Computed properties of Mn4Hg2SeTe5 (Cm)

This crystal was modelled from Cd4Hg2SeTe5 (Cm; itself made from CdTe by substitution) by replacing Cd by Mn.

VASP relaxed the cell in r2SCAN, with PBE PAW potentials (Mn_pv, Se, Te, Hg), a 500 eV cutoff, Gaussian smearing of 0.1 eV. That geometry also served for the hybrid HSE06 (VASP). A copy was also relaxed with PBEsol (VASP).

Computing times, on virtual CPUs of a shared Intel Xeon server
Method | k-points | One run
r2SCAN (VASP) | 7×7×3 | not given
PBEsol (VASP) | 7×7×3 | not given
HSE06 (VASP) | 4×4×2 | not given
PBEsol+DMFT (w2dynamics) | 8×8×4 | 23 min on 16 CPUs
One run is the wall time to compute the 12-atom cell from scratch, at fixed geometry with those k-points, plus any analysis of its bands, orbitals and charges, which differs between methods. DMFT's k-points and times are for primitive cells, which can have fewer atoms, and one run covers its bands and all the iterations of its loop.

Spin-orbit coupling is left out of the properties listed below, though the crystal holds Hg and Te. The formation energy's elemental references include antiferromagnetic fcc Mn. The spins were started parallel, and another order may lie lower.

The crystal is monoclinic (Cm). Its primitive cell in POSCAR format:
Mn4Hg2SeTe5
1.0
0 -4.5084 0
-8.3009 2.2542 -0.0135
2.8585 0 -10.3022
Se Mn Te Hg
1 4 5 2
Direct
0.3511 0.7022 0.3173
0.5569 0.1139 0.1117
0.2793 0.5586 0.0733
0.9316 0.8632 0.378
0.6118 0.2237 0.7232
0.6833 0.3665 0.9895
0.4024 0.8047 0.9433
0.0615 0.1231 0.2583
0.0172 0.0344 0.6404
0.7366 0.4731 0.5982
0.2225 0.4451 0.4354
0.8958 0.7915 0.7814

At 0 K, the machine-learned potential MACE-MPA-0 finds no imaginary vibration in a supercell of 48 atoms.

Property | r2SCAN | HSE06 | PBEsol
Band gap (eV) | 0.42 | 0.96 | 0.00
Formation energy (eV/atom) | −0.472 | n/a | 0.004
Spin moment per atom (μB) | 1.67 | 1.67 | 1.65
Volume per atom (Å³) | 32.14 | n/a | 30.60

In r2SCAN the valence edge is mainly Te p and Mn d; the conduction edge is mainly Hg s and Te s. Dynamical mean-field theory (PBEsol+DMFT in w2dynamics; U = 6 eV and J = 0.76 eV on Mn d; a static U of 3 eV on Se p and 2 eV on Te p) describes the paramagnet at 600 K. Such results depend on U and J, and a gap is typically 0.6 eV off. The paramagnet is an insulator, whose gap is set by a wide band with few states. It has a gap of about 0.8 eV and unscreened d moments of up to 4.8 μB.